Relaxed structures: HfVO4

Films of HfVO4 with (010) faces were cut to different thicknesses. Each has the bulk's composition, and bare surfaces. Indices refer to the conventional cell of the ordered crystal (Cmmm). On the tetragonal axes of the simpler crystal in which V and Hf aren't told apart, (010) is of the type {110}. The in-plane lattice was held at the bulk's, and all atoms relaxed.

HfVO4 (Cmmm), spin-polarized, relaxed in r2SCAN:
{"group": "Cmmm", "cell": {"a": 6.498, "b": 6.607, "c": 3.123}, "sites": [["Hf", "2a", 0, 0, 0], ["O", "4h", 0.2093, 0, 0.5], ["O", "4i", 0, 0.3141, 0], ["V", "2c", 0, 0.5, 0.5]]}

HfVO4 (Cmmm), spin-polarized, relaxed in PBEsol:
{"group": "Cmmm", "cell": {"a": 6.539, "b": 6.6, "c": 3.083}, "sites": [["Hf", "2a", 0, 0, 0], ["O", "4h", 0.2081, 0, 0.5], ["O", "4i", 0, 0.3165, 0], ["V", "2c", 0, 0.5, 0.5]]}

The (010) surface of HfVO4 (Cmmm), 6.6 Å film, spin-polarized, relaxed in r2SCAN:
12
Lattice="3.1235 0 0 0 6.4974 0 0 0 18.7221" pbc="T T F"
O 0 0 6.429
V 1.562 0 7.353
O 1.562 1.97 7.534
O 1.562 4.528 7.534
Hf 0 3.249 7.968
O 0 0 8.833
O 0 3.249 9.889
Hf 0 0 10.754
O 1.562 1.279 11.188
O 1.562 5.218 11.188
V 1.562 3.249 11.369
O 0 3.249 12.294

The (010) surface of HfVO4 (Cmmm), 6.6 Å film, spin-polarized, relaxed in PBEsol:
12
Lattice="3.0829 0 0 0 6.5388 0 0 0 18.7221" pbc="T T F"
O 0 0 6.432
V 1.541 0 7.364
O 1.541 1.974 7.536
O 1.541 4.565 7.536
Hf 0 3.269 7.971
O 0 0 8.83
O 0 3.269 9.892
Hf 0 0 10.751
O 1.541 1.296 11.186
O 1.541 5.243 11.186
V 1.541 3.269 11.358
O 0 3.269 12.29

The (010) surface of HfVO4 (Cmmm), 9.9 Å film, spin-polarized, relaxed in r2SCAN:
18
Lattice="3.1235 0 0 0 6.4974 0 0 0 22.0221" pbc="T T F"
O 0 0 6.55
V 1.562 0 7.495
O 1.562 1.975 7.483
O 1.562 4.523 7.483
Hf 0 3.249 7.841
O 0 0 8.936
O 0 3.249 9.777
Hf 0 0 11.011
O 1.562 1.377 11.011
V 1.562 3.249 11.011
O 1.562 5.121 11.011
O 0 3.249 12.245
O 0 0 13.086
Hf 0 3.249 14.181
V 1.562 0 14.527
O 1.562 1.975 14.539
O 1.562 4.523 14.539
O 0 0 15.472

The (010) surface of HfVO4 (Cmmm), 13.2 Å film, spin-polarized, relaxed in r2SCAN:
24
Lattice="3.1235 0 0 0 6.4974 0 0 0 25.3221" pbc="T T F"
O 0 0 6.462
V 1.562 0 7.398
O 1.562 1.973 7.498
O 1.562 4.524 7.498
Hf 0 3.249 7.904
O 0 0 8.853
O 0 3.249 9.834
Hf 0 0 10.848
O 1.562 1.365 10.998
O 1.562 5.133 10.998
V 1.562 3.249 11.154
O 0 3.249 12.305
O 0 0 13.017
V 1.562 0 14.168
O 1.562 1.884 14.324
O 1.562 4.613 14.324
Hf 0 3.249 14.474
O 0 0 15.488
O 0 3.249 16.469
Hf 0 0 17.418
O 1.562 1.276 17.825
O 1.562 5.222 17.825
V 1.562 3.249 17.924
O 0 3.249 18.86

The (010) surface of HfVO4 (Cmmm), 13.2 Å film, spin-polarized, relaxed in PBEsol:
24
Lattice="3.0829 0 0 0 6.5388 0 0 0 25.3221" pbc="T T F"
O 0 0 6.455
V 1.541 0 7.4
O 1.541 1.977 7.493
O 1.541 4.562 7.493
Hf 0 3.269 7.912
O 0 0 8.832
O 0 3.269 9.837
Hf 0 0 10.83
O 1.541 1.36 11.008
O 1.541 5.179 11.008
V 1.541 3.269 11.181
O 0 3.269 12.276
O 0 0 13.046
V 1.541 0 14.141
O 1.541 1.909 14.314
O 1.541 4.63 14.314
Hf 0 3.269 14.492
O 0 0 15.485
O 0 3.269 16.49
Hf 0 0 17.41
O 1.541 1.292 17.829
O 1.541 5.246 17.829
V 1.541 3.269 17.922
O 0 3.269 18.867
